Relaxed structures: KLiO

Films of KLiO with (001) faces were cut to different thicknesses. Each has the bulk's composition, and bare surfaces. The in-plane lattice was held at the bulk's, and all atoms relaxed.

KLiO (Cmce), relaxed in r2SCAN+D3(BJ)-ATM:
{"group": "Cmce", "cell": {"a": 8.45, "b": 6.326, "c": 6.363}, "sites": [["K", "8d", 0.1793, 0, 0], ["Li", "8f", 0, 0.1253, 0.3734], ["O", "8f", 0, 0.1699, 0.6665]]}

The (001) surface of KLiO (Cmce), 6.4 Å film, relaxed in HSE06:
12
Lattice="5.3883 -0.0227 0 -1.6159 5.1404 0 0 0 18.3238" pbc="T T F"
Li 1.632 2.214 6.708
O 2.64 3.581 6.821
K 4.01 0.861 7.326
K -0.364 4.085 7.326
O 1.081 1.466 8.219
Li 2.319 3.146 8.597
Li 0.433 0.587 9.727
O 2.967 4.025 10.105
K 3.138 1.503 10.998
K 0.507 3.442 10.998
O 0.753 1.022 11.502
Li 3.519 4.773 11.615

The (001) surface of KLiO (Cmce), 6.4 Å film, relaxed in PBEsol:
12
Lattice="5.3478 0 0 -1.5822 5.1084 0 0 0 18.3238" pbc="T T F"
Li 1.629 2.209 6.677
O 2.641 3.583 6.829
K 3.982 0.875 7.343
K -0.342 4.063 7.343
O 1.079 1.464 8.21
Li 2.308 3.131 8.599
Li 0.425 0.577 9.725
O 2.962 4.019 10.113
K 3.123 1.509 10.981
K 0.517 3.429 10.981
O 0.758 1.028 11.495
Li 3.511 4.764 11.646

The (001) surface of KLiO (Cmce), 6.4 Å film, relaxed in r2SCAN:
12
Lattice="5.3407 0.0117 0 -1.5689 5.1051 0 0 0 18.3238" pbc="T T F"
Li 1.625 2.204 6.683
O 2.636 3.576 6.816
K 3.971 0.886 7.367
K -0.329 4.055 7.367
O 1.098 1.49 8.245
Li 2.314 3.139 8.587
Li 0.428 0.581 9.737
O 2.984 4.049 10.079
K 3.126 1.508 10.957
K 0.516 3.432 10.957
O 0.75 1.018 11.508
Li 3.511 4.763 11.641

The (001) surface of KLiO (Cmce), 6.4 Å film, relaxed in r2SCAN+D3(BJ)-ATM:
12
Lattice="5.2778 0.0387 0 -1.5245 5.053 0 0 0 18.3238" pbc="T T F"
Li 1.609 2.182 6.679
O 2.619 3.553 6.806
K 3.924 0.903 7.392
K -0.298 4.016 7.392
O 1.104 1.497 8.268
Li 2.303 3.124 8.578
Li 0.426 0.578 9.746
O 2.98 4.043 10.055
K 3.103 1.508 10.932
K 0.523 3.411 10.932
O 0.742 1.007 11.517
Li 3.485 4.728 11.644

The (001) surface of KLiO (Cmce), 9.6 Å film, relaxed in HSE06:
18
Lattice="5.3883 -0.0227 0 -1.6159 5.1404 0 0 0 21.5169" pbc="T T F"
Li 1.623 2.202 6.718
O 2.634 3.573 6.706
K 4.055 0.841 7.338
K -0.397 4.122 7.338
O 1.147 1.555 8.333
Li 2.363 3.205 8.477
Li 0.424 0.576 9.816
O 3.065 4.158 9.869
K 3.178 1.607 10.758
K 0.595 3.511 10.758
O 0.707 0.96 11.648
Li 3.348 4.542 11.701
Li 1.41 1.913 13.04
O 2.626 3.562 13.184
K 4.169 0.996 14.179
K -0.282 4.277 14.179
O 1.139 1.545 14.811
Li 2.149 2.916 14.799

The (001) surface of KLiO (Cmce), 9.6 Å film, relaxed in PBEsol:
18
Lattice="5.3478 0 0 -1.5822 5.1084 0 0 0 21.5169" pbc="T T F"
Li 1.616 2.192 6.679
O 2.633 3.572 6.712
K 4.021 0.848 7.358
K -0.38 4.092 7.358
O 1.14 1.546 8.318
Li 2.346 3.183 8.478
Li 0.424 0.576 9.807
O 3.054 4.142 9.877
K 3.165 1.609 10.758
K 0.601 3.499 10.758
O 0.712 0.966 11.64
Li 3.341 4.533 11.71
Li 1.419 1.926 13.039
O 2.626 3.562 13.199
K 4.145 1.016 14.159
K -0.256 4.261 14.159
O 1.133 1.537 14.805
Li 2.15 2.916 14.838

The (001) surface of KLiO (Cmce), 9.6 Å film, relaxed in r2SCAN:
18
Lattice="5.3407 0.0117 0 -1.5689 5.1051 0 0 0 21.5169" pbc="T T F"
Li 1.612 2.187 6.694
O 2.627 3.564 6.71
K 4.011 0.862 7.374
K -0.363 4.087 7.374
O 1.155 1.566 8.351
Li 2.353 3.192 8.477
Li 0.431 0.584 9.821
O 3.07 4.165 9.856
K 3.17 1.612 10.758
K 0.602 3.505 10.758
O 0.701 0.952 11.661
Li 3.341 4.533 11.696
Li 1.419 1.925 13.04
O 2.617 3.551 13.166
K 4.135 1.03 14.143
K -0.24 4.254 14.143
O 1.145 1.553 14.807
Li 2.16 2.93 14.823

The (001) surface of KLiO (Cmce), 9.6 Å film, relaxed in r2SCAN+D3(BJ)-ATM:
18
Lattice="5.2778 0.0387 0 -1.5245 5.053 0 0 0 21.5169" pbc="T T F"
Li 1.596 2.165 6.698
O 2.609 3.539 6.717
K 3.96 0.881 7.405
K -0.33 4.044 7.405
O 1.153 1.564 8.371
Li 2.338 3.172 8.483
Li 0.433 0.588 9.828
O 3.059 4.15 9.85
K 3.15 1.607 10.758
K 0.603 3.485 10.758
O 0.694 0.941 11.667
Li 3.32 4.504 11.689
Li 1.415 1.92 13.034
O 2.6 3.527 13.146
K 4.084 1.048 14.112
K -0.207 4.211 14.112
O 1.144 1.553 14.8
Li 2.158 2.927 14.819

The (001) surface of KLiO (Cmce), 12.8 Å film, relaxed in r2SCAN+D3(BJ)-ATM:
24
Lattice="5.2778 0.0387 0 -1.5245 5.053 0 0 0 24.7101" pbc="T T F"
Li 1.587 2.152 6.706
O 2.6 3.527 6.7
K 3.962 0.867 7.417
K -0.344 4.041 7.417
O 1.164 1.578 8.404
Li 2.339 3.173 8.462
Li 0.439 0.595 9.848
O 3.076 4.173 9.79
K 3.114 1.618 10.75
K 0.625 3.453 10.75
Li 3.295 4.47 11.609
O 0.665 0.902 11.737
O 2.542 3.448 12.973
Li 1.418 1.924 13.101
K 4.026 0.946 13.96
K -0.287 4.125 13.96
O 1.199 1.627 14.92
Li 2.315 3.141 14.863
Li 0.463 0.627 16.248
O 3.04 4.124 16.306
K 3.057 1.534 17.293
K 0.561 3.374 17.293
O 0.723 0.981 18.01
Li 3.463 4.698 18.004
